NbCu3Al2 (P63/mmc)

This crystal was built from TiCu3Al2 (P63/mmc) by replacing Ti by Nb.

Method
Structure relaxed by r2SCAN in our DFT code. Relaxed separately: the hybrid HSE06 (our DFT code) and PBEsol (our DFT code).

Computing times, on virtual CPUs of a shared AMD EPYC server
Method | k-points | One run
r2SCAN (our DFT code) | 9×9×3 | 46 s on 1 CPU
r2SCAN (VASP) | 9×9×3 | not given
PBEsol (our DFT code) | 9×9×3 | 19 s on 1 CPU
HSE12+SOC (our DFT code) | 9×9×3 | 4.8 min on 16 CPUs
HSE06 (our DFT code) | 9×9×3 | 88 s on 8 CPUs
PBEsol+DMFT (w2dynamics) | 10×10×4 | not given
One run is the wall time to compute the 12-atom cell from scratch, at fixed geometry with those k-points, plus any analysis of its bands, orbitals and charges, which differs between methods. DMFT's k-points and times are for primitive cells, which can have fewer atoms, and one run covers its bands and all the iterations of its loop.

HSE06 tends to make a metal's bands too wide and its moments too large, so a GGA is often nearer to measurement. The density of states is a broadened average over interpolated bands, and can be 20% or more from the value at the Fermi level itself.

Structure
data_NbCu3Al2
_symmetry_space_group_name_H-M 'P63/mmc'
_symmetry_Int_Tables_number 194
_cell_length_a 4.116
_cell_length_b 4.116
_cell_length_c 11.197
_cell_angle_alpha 90
_cell_angle_beta 90
_cell_angle_gamma 120
loop_
_atom_site_label
_atom_site_fract_x
_atom_site_fract_y
_atom_site_fract_z
Al1 0.6667 0.3333 0.0976
Nb1 0 0 0.25
Cu1 0 0 0
Cu2 0.3333 0.6667 0.1364

Stability
At 0 K, PBEsol finds no imaginary vibration at the zone centre, though the machine-learned potential SevenNet-0 finds it unstable, with imaginary vibration in a supercell of 48 atoms (down to 42i cm⁻¹).

Properties
Property | r2SCAN | HSE06 | PBEsol
Formation energy (eV/atom) | −0.211 | −0.192 | −0.200
Volume per atom (Å³) | 13.69 | 13.90 | 13.55
Bulk modulus (GPa) | n/a | n/a | 153
Density of states within 0.4 eV of E_F (states/eV per atom) | 0.36 | 0.27 | 0.38
Shear modulus (GPa) | n/a | n/a | 64
Debye temperature from elasticity (K) | n/a | n/a | 427

It has no band gap in r2SCAN. It has none in HSE12+SOC or HSE06 either. The machine-learned potential SevenNet-0 disagrees on the shear modulus, giving 16 GPa. Dynamical mean-field theory (PBEsol+DMFT in w2dynamics; U = 3 eV and J = 0.48 eV on Nb d) describes the paramagnet at 600 K. Such results depend on U and J. The paramagnet is a Fermi liquid. It has a mass enhancement of 1.1 and no large unscreened d moment.